Relaxed structures: BPO4

In BPO4, every P atom was replaced by N or As. Each began in the structure of BPO4, and the atoms and the lattice relaxed within its symmetry.

BPO4 (I-4), relaxed in r2SCAN+rVV10 (VASP):
{"group": "I-4", "cell": {"a": 4.308, "c": 6.657}, "sites": [["B", "2d", 0, 0.5, 0.75], ["O", "8g", 0.1437, 0.7417, 0.8732], ["P", "2a", 0, 0, 0]]}

BPO4 (I-4), relaxed in rev-vdW-DF2 (CP2K):
{"group": "I-4", "cell": {"a": 4.322, "c": 6.699}, "sites": [["B", "2d", 0, 0.5, 0.75], ["O", "8g", 0.1498, 0.7404, 0.8732], ["P", "2a", 0, 0, 0]]}

BNO4 (I-4), relaxed in AM05 (VASP):
{"group": "I-4", "cell": {"a": 4.03, "c": 6.012}, "sites": [["B", "2d", 0, 0.5, 0.75], ["N", "2a", 0, 0, 0], ["O", "8g", 0.1678, 0.7676, 0.8753]]}

BNO4 (I-4), relaxed in rev-vdW-DF2 (CP2K):
{"group": "I-4", "cell": {"a": 4.012, "c": 6.074}, "sites": [["B", "2d", 0, 0.5, 0.75], ["N", "2a", 0, 0, 0], ["O", "8g", 0.1768, 0.7659, 0.8748]]}

BAsO4 (I-4), relaxed in AM05 (VASP):
{"group": "I-4", "cell": {"a": 4.562, "c": 6.831}, "sites": [["As", "2a", 0, 0, 0], ["B", "2d", 0, 0.5, 0.75], ["O", "8g", 0.1546, 0.7233, 0.8669]]}

BAsO4 (I-4), relaxed in r2SCAN+rVV10 (VASP):
{"group": "I-4", "cell": {"a": 4.448, "c": 6.818}, "sites": [["As", "2a", 0, 0, 0], ["B", "2d", 0, 0.5, 0.75], ["O", "8g", 0.1647, 0.7232, 0.8672]]}

BAsO4 (I-4), relaxed in rev-vdW-DF2 (CP2K):
{"group": "I-4", "cell": {"a": 4.479, "c": 6.846}, "sites": [["As", "2a", 0, 0, 0], ["B", "2d", 0, 0.5, 0.75], ["O", "8g", 0.1706, 0.7203, 0.8669]]}

BAsO4 (I-4), held on the lattice of BPO4, relaxed in AM05 (VASP):
{"group": "I-4", "cell": {"a": 4.426, "c": 6.688}, "sites": [["As", "2a", 0, 0, 0], ["B", "2d", 0, 0.5, 0.75], ["O", "8g", 0.1724, 0.7205, 0.8672]]}

BAsO4 (I-4), held on the lattice of BPO4, relaxed in rev-vdW-DF2 (CP2K):
{"group": "I-4", "cell": {"a": 4.322, "c": 6.699}, "sites": [["As", "2a", 0, 0, 0], ["B", "2d", 0, 0.5, 0.75], ["O", "8g", 0.1896, 0.7176, 0.867]]}
